Orthorhombic Sc2InYN4 from first principles

Sc2InYN4 was modelled from Sc2InAlN4 (Cmmm; itself made from ScN by substitution) by replacing Al by Y.

VASP relaxed the cell in PBE, with PBE PAW potentials (N, Sc_sv, Y_sv, In_d), a 520 eV cutoff, Gaussian smearing of 0.02 eV. That geometry also served for the hybrid HSE06 (VASP) and r2SCAN (GPAW). A copy was also relaxed with the machine-learned potential PET-OMat-S.

Computing times, on virtual CPUs of a shared server
Method | k-points | One run
PBE (VASP) | 5×5×8 | not given
r2SCAN (GPAW) | 5×5×8 | 25 min on 6 CPUs
HSE06 (VASP) | 3×3×5 | not given
PET-OMat-S | n/a | under 1 s on 1 CPU
One run is the wall time to compute the 8-atom cell from scratch, at fixed geometry with those k-points, plus any analysis of its bands, orbitals and charges, which differs between methods.

Property | Method and value
Band gap (eV) | PBE gives 0.78, HSE06 gives 1.85, r2SCAN gives 1.19
Formation energy (eV/atom) | PBE gives −1.246, PET-OMat-S gives −1.307
Volume per atom (Å³) | PBE gives 12.76, PET-OMat-S gives 12.74
Bulk modulus (GPa) | PBE gives 176, PET-OMat-S gives 168
Harmonic-mean electron mass (m_e) | PBE gives 0.304
Shear modulus (GPa) | PBE gives 110, PET-OMat-S gives 108

In PBE the gap is direct; the valence edge is mainly N p; the conduction edge is mainly Sc d.

At 0 K, PBE finds no imaginary vibration at the zone centre.

data_Sc2InYN4
_symmetry_space_group_name_H-M 'Cmmm'
_symmetry_Int_Tables_number 65
_cell_length_a 6.536
_cell_length_b 9.429
_cell_length_c 3.313
_cell_angle_alpha 90
_cell_angle_beta 90
_cell_angle_gamma 90
loop_
_atom_site_label
_atom_site_fract_x
_atom_site_fract_y
_atom_site_fract_z
N1 0 0.2524 0
N2 0.2477 0 0.5
Y1 0 0.5 0
Sc1 0.25 0.25 0.5
In1 0 0 0

Y has 6 N at 2.33 to 2.34 Å; Sc has 6 N at 2.33 to 2.36 Å; In has 6 N at 2.32 to 2.38 Å.